Relaxed structures: TaNbO5

Hydrostatic pressure was applied to TaNbO5. The atoms and the lattice relaxed at each pressure.

TaNbO5 (C2/m), at 2 GPa, relaxed in r2SCAN (VASP):
{"group": "C2/m", "cell": {"a": 7.656, "b": 7.702, "c": 6.806, "beta": 106.79}, "sites": [["Nb", "4i", 0.1776, 0.5, 0.2136], ["O", "4i", 0.09, 0.5, 0.867], ["O", "4i", 0.0924, 0, 0.8721], ["O", "4i", 0.2482, 0, 0.4977], ["O", "8j", 0.1789, 0.2512, 0.2006], ["Ta", "4i", 0.1779, 0, 0.2044]]}

TaNbO5 (C2/m), at 2 GPa, relaxed in PBEsol (VASP):
{"group": "C2/m", "cell": {"a": 7.652, "b": 7.697, "c": 6.785, "beta": 106.94}, "sites": [["Nb", "4i", 0.1773, 0.5, 0.2123], ["O", "4i", 0.0898, 0.5, 0.8675], ["O", "4i", 0.092, 0, 0.8716], ["O", "4i", 0.2488, 0, 0.498], ["O", "8j", 0.1799, 0.2514, 0.2001], ["Ta", "4i", 0.1779, 0, 0.2038]]}

TaNbO5 (C2/m), at 4 GPa, relaxed in r2SCAN (VASP):
{"group": "C2/m", "cell": {"a": 7.633, "b": 7.684, "c": 6.79, "beta": 106.92}, "sites": [["Nb", "4i", 0.1778, 0.5, 0.2133], ["O", "4i", 0.0897, 0.5, 0.8671], ["O", "4i", 0.092, 0, 0.8718], ["O", "4i", 0.2482, 0, 0.4978], ["O", "8j", 0.18, 0.2512, 0.2001], ["Ta", "4i", 0.1782, 0, 0.2045]]}

TaNbO5 (C2/m), at 4 GPa, relaxed in PBEsol (VASP):
{"group": "C2/m", "cell": {"a": 7.631, "b": 7.675, "c": 6.783, "beta": 107.48}, "sites": [["Nb", "4i", 0.1782, 0.5, 0.2121], ["O", "4i", 0.0885, 0.5, 0.8677], ["O", "4i", 0.0906, 0, 0.8713], ["O", "4i", 0.2489, 0, 0.498], ["O", "8j", 0.1848, 0.2514, 0.1999], ["Ta", "4i", 0.1788, 0, 0.2038]]}

TaNbO5 (C2/m), at 6 GPa, relaxed in r2SCAN (VASP):
{"group": "C2/m", "cell": {"a": 7.611, "b": 7.665, "c": 6.782, "beta": 107.28}, "sites": [["Nb", "4i", 0.1785, 0.5, 0.2131], ["O", "4i", 0.0887, 0.5, 0.8673], ["O", "4i", 0.091, 0, 0.8716], ["O", "4i", 0.2482, 0, 0.4977], ["O", "8j", 0.183, 0.2512, 0.1997], ["Ta", "4i", 0.1788, 0, 0.2046]]}
